Relaxed structures: WMoAl10

Shear strain was applied to WMoAl10 between [11-20] and [1-100]. The strain is the decrease of the right angle between them, in hundredths of a radian. Only the atoms relaxed in the strained cells.

WMoAl10 (P312), +2.25% shear strain between [11-20] and [1-100], relaxed in PBE (Quantum ESPRESSO):
12
Lattice="2.5031 4.2802 0 2.4074 -4.225 0 0 0 -8.8817" pbc="T T T"
Al 1.594 -2.783 -6.663
Al 4.062 -1.379 -6.663
Al 1.66 0.038 -6.669
Al 2.44 -1.389 -4.441
Al 4.905 0.055 -4.441
W 2.471 1.445 -4.441
Al 3.251 0.02 -2.22
Al 0.851 1.434 -2.215
Al 3.314 2.837 -2.214
Mo 2.439 -1.39 0
Al 0.006 0 0
Al 2.47 1.445 0

WMoAl10 (P312), +4.5% shear strain between [11-20] and [1-100], relaxed in PBE (Quantum ESPRESSO):
12
Lattice="2.5509 4.3078 0 2.3596 -4.1974 0 0 0 -8.8817" pbc="T T T"
Al 1.564 -2.751 -6.661
Al 4.042 -1.32 -6.661
Al 1.659 0.074 -6.673
Al 2.425 -1.36 -4.441
Al 4.9 0.11 -4.441
W 2.487 1.474 -4.441
Al 3.252 0.039 -2.225
Al 0.871 1.43 -2.213
Al 3.344 2.86 -2.212
Mo 2.423 -1.364 0
Al 0.011 0.001 0
Al 2.485 1.471 0

WMoAl10 (P312), +6.75% shear strain between [11-20] and [1-100], relaxed in PBE (Quantum ESPRESSO):
12
Lattice="2.5988 4.3355 0 2.3117 -4.1697 0 0 0 -8.8817" pbc="T T T"
Al 1.53 -2.718 -6.658
Al 4.018 -1.26 -6.659
Al 1.654 0.112 -6.678
Al 2.41 -1.33 -4.441
Al 4.896 0.164 -4.441
W 2.503 1.504 -4.441
Al 3.258 0.056 -2.229
Al 0.894 1.425 -2.211
Al 3.378 2.881 -2.209
Mo 2.407 -1.339 0
Al 0.016 0.001 0
Al 2.501 1.497 0
